Tetragonal MoIr2CuAl4 from first principles

MoIr2CuAl4 was built from RuIr2CuAl4 (P4mm; itself made from RuAl by substitution) by replacing Ru by Mo.

r2SCAN: meta-GGA DFT (our DFT code), gave the structure
HSE06: hybrid DFT (our DFT code), at the r2SCAN geometry
PBEsol: plane-wave DFT (our DFT code), relaxed for itself

Computing times, on virtual CPUs of a shared AMD EPYC server
Method | k-points | One run
r2SCAN (our DFT code) | 14×14×4 | 1.9 min on 2 CPUs
PBEsol (our DFT code) | 14×14×4 | 2.2 min on 1 CPU
MS-PBEl (VASP) | 14×14×4 | not given
r2SCAN+D3(BJ) (our DFT code) | 14×14×4 | 1.8 min on 1 CPU
HISS (our DFT code) | 11×11×3 | 1.7 min on 8 CPUs
HSE06 (our DFT code) | 11×11×3 | 83 s on 8 CPUs
PBEsol+DMFT (w2dynamics) | 14×14×4 | not given
One run is the wall time to compute the 8-atom cell from scratch, at fixed geometry with those k-points, plus any analysis of its bands, orbitals and charges, which differs between methods. DMFT's k-points and times are for primitive cells, which can have fewer atoms, and one run covers its bands and all the iterations of its loop.

A machine-learned potential finds that this structure, once disturbed, distorts and gains at least 9 meV per atom. r2SCAN tends to overstate a metal's moments. HSE06 tends to make a metal's bands too wide and its moments too large, so a GGA is often nearer to measurement. The density of states is a broadened average over interpolated bands, and can be 20% or more from the value at the Fermi level itself. The spins were started parallel, and another order may lie lower.

Tetragonal, P4mm (No. 99), with a = 2.958 Å, c = 12.539 Å
Al 1a (0, 0, 0.0117), 1a (0, 0, 0.2543), 1a (0, 0, 0.4981), 1a (0, 0, 0.7339)
Cu 1b (1/2, 1/2, 0.6182)
Mo 1b (1/2, 1/2, 0.8731)
Ir 1b (1/2, 1/2, 0.1331), 1b (1/2, 1/2, 0.3776)

At 0 K, PBEsol finds no imaginary vibration at the zone centre, though the machine-learned potential PET-OMat-S finds it unstable, with imaginary vibration in a supercell of 32 atoms (down to 87i cm⁻¹).

Property | Method and value
Formation energy (eV/atom) | r2SCAN gives −0.586, PBEsol gives −0.516
Spin moment per atom (μB) | r2SCAN gives 0.11, HSE06 gives 0.17, PBEsol gives 0.05
Volume per atom (Å³) | r2SCAN gives 13.72, PBEsol gives 13.62
Bulk modulus (GPa) | PBEsol gives 193
Density of states at E_F (states/eV per atom) | r2SCAN gives 0.37, HSE06 gives 0.25, PBEsol gives 0.52
Shear modulus (GPa) | PBEsol gives 80

It has no band gap in r2SCAN. It has none in HISS or HSE06 either. Dynamical mean-field theory (PBEsol+DMFT in w2dynamics; U = 3.2 eV and J = 0.53 eV on Mo d) describes the paramagnet at 600 K. Such results depend on U and J. The paramagnet is a Fermi liquid. It has a mass enhancement of 1.3 and no large unscreened d moment.